Relaxed structures: TiSiO4

In TiSiO4, every Ti atom was replaced by Zr or Hf. Each began in the structure of TiSiO4, and the atoms and the lattice relaxed within its symmetry.

TiSiO4 (Fmmm), unstable to distortion according to a learned potential, relaxed in PBEsol (VASP):
{"group": "Fmmm", "cell": {"a": 5.463, "b": 13.159, "c": 14.104}, "sites": [["O", "8d", 0.25, 0, 0.25], ["O", "8e", 0.25, 0.25, 0], ["O", "16m", 0, 0.1122, 0.0947], ["Si", "8h", 0, 0.1831, 0], ["Ti", "8i", 0, 0, 0.1683]]}

ZrSiO4 (Fmmm), unstable to distortion according to a learned potential, relaxed in PBEsol (VASP):
{"group": "Fmmm", "cell": {"a": 5.561, "b": 13.586, "c": 15.164}, "sites": [["O", "8d", 0.25, 0, 0.25], ["O", "8e", 0.25, 0.25, 0], ["O", "16m", 0, 0.118, 0.0882], ["Si", "8h", 0, 0.1865, 0], ["Zr", "8i", 0, 0, 0.1624]]}

HfSiO4 (Fmmm), unstable to distortion according to a learned potential, relaxed in PBEsol (VASP):
{"group": "Fmmm", "cell": {"a": 5.567, "b": 13.527, "c": 14.962}, "sites": [["Hf", "8i", 0, 0, 0.1631], ["O", "8d", 0.25, 0, 0.25], ["O", "8e", 0.25, 0.25, 0], ["O", "16m", 0, 0.1176, 0.0892], ["Si", "8h", 0, 0.1864, 0]]}

HfSiO4 (Fmmm), held on the lattice of TiSiO4, relaxed in PBEsol (VASP):
{"group": "Fmmm", "cell": {"a": 5.463, "b": 13.159, "c": 14.104}, "sites": [["Hf", "8i", 0, 0, 0.1614], ["O", "8d", 0.25, 0, 0.25], ["O", "8e", 0.25, 0.25, 0], ["O", "16m", 0, 0.1251, 0.0955], ["Si", "8h", 0, 0.1893, 0]]}
